Relaxed structures: Ti3C2Ge

Hydrostatic pressure was applied to Ti3C2Ge. The atoms and the lattice relaxed at each pressure.

Ti3C2Ge (P63/mmc), relaxed in r2SCAN+D3(BJ):
{"group": "P6_3/mmc", "cell": {"a": 3.074, "c": 17.721}, "sites": [["C", "4f", "1/3", "2/3", 0.5721], ["Ge", "2b", 0, 0, 0.25], ["Ti", "2a", 0, 0, 0], ["Ti", "4f", "1/3", "2/3", 0.1331]]}

Ti3C2Ge (P63/mmc), at 1.5 GPa, relaxed in r2SCAN:
{"group": "P6_3/mmc", "cell": {"a": 3.082, "c": 17.767}, "sites": [["C", "4f", "1/3", "2/3", 0.572], ["Ge", "2b", 0, 0, 0.25], ["Ti", "2a", 0, 0, 0], ["Ti", "4f", "1/3", "2/3", 0.1329]]}

Ti3C2Ge (P63/mmc), at 1.5 GPa, relaxed in PBEsol:
{"group": "P6_3/mmc", "cell": {"a": 3.056, "c": 17.671}, "sites": [["C", "4f", "1/3", "2/3", 0.5716], ["Ge", "2b", 0, 0, 0.25], ["Ti", "2a", 0, 0, 0], ["Ti", "4f", "1/3", "2/3", 0.1328]]}

Ti3C2Ge (P63/mmc), at 1.5 GPa, relaxed in r2SCAN+D3(BJ):
{"group": "P6_3/mmc", "cell": {"a": 3.066, "c": 17.675}, "sites": [["C", "4f", "1/3", "2/3", 0.5721], ["Ge", "2b", 0, 0, 0.25], ["Ti", "2a", 0, 0, 0], ["Ti", "4f", "1/3", "2/3", 0.1333]]}

Ti3C2Ge (P63/mmc), at 3 GPa, relaxed in r2SCAN:
{"group": "P6_3/mmc", "cell": {"a": 3.074, "c": 17.72}, "sites": [["C", "4f", "1/3", "2/3", 0.5721], ["Ge", "2b", 0, 0, 0.25], ["Ti", "2a", 0, 0, 0], ["Ti", "4f", "1/3", "2/3", 0.1331]]}

Ti3C2Ge (P63/mmc), at 3 GPa, relaxed in PBEsol:
{"group": "P6_3/mmc", "cell": {"a": 3.048, "c": 17.625}, "sites": [["C", "4f", "1/3", "2/3", 0.5717], ["Ge", "2b", 0, 0, 0.25], ["Ti", "2a", 0, 0, 0], ["Ti", "4f", "1/3", "2/3", 0.133]]}

Ti3C2Ge (P63/mmc), at 3 GPa, relaxed in r2SCAN+D3(BJ):
{"group": "P6_3/mmc", "cell": {"a": 3.059, "c": 17.63}, "sites": [["C", "4f", "1/3", "2/3", 0.5721], ["Ge", "2b", 0, 0, 0.25], ["Ti", "2a", 0, 0, 0], ["Ti", "4f", "1/3", "2/3", 0.1335]]}

Ti3C2Ge (P63/mmc), at 4.5 GPa, relaxed in r2SCAN:
{"group": "P6_3/mmc", "cell": {"a": 3.066, "c": 17.675}, "sites": [["C", "4f", "1/3", "2/3", 0.5721], ["Ge", "2b", 0, 0, 0.25], ["Ti", "2a", 0, 0, 0], ["Ti", "4f", "1/3", "2/3", 0.1333]]}

Ti3C2Ge (P63/mmc), at 4.5 GPa, relaxed in PBEsol:
{"group": "P6_3/mmc", "cell": {"a": 3.041, "c": 17.58}, "sites": [["C", "4f", "1/3", "2/3", 0.5717], ["Ge", "2b", 0, 0, 0.25], ["Ti", "2a", 0, 0, 0], ["Ti", "4f", "1/3", "2/3", 0.1332]]}

Ti3C2Ge (P63/mmc), at 4.5 GPa, relaxed in r2SCAN+D3(BJ):
{"group": "P6_3/mmc", "cell": {"a": 3.051, "c": 17.587}, "sites": [["C", "4f", "1/3", "2/3", 0.5722], ["Ge", "2b", 0, 0, 0.25], ["Ti", "2a", 0, 0, 0], ["Ti", "4f", "1/3", "2/3", 0.1337]]}
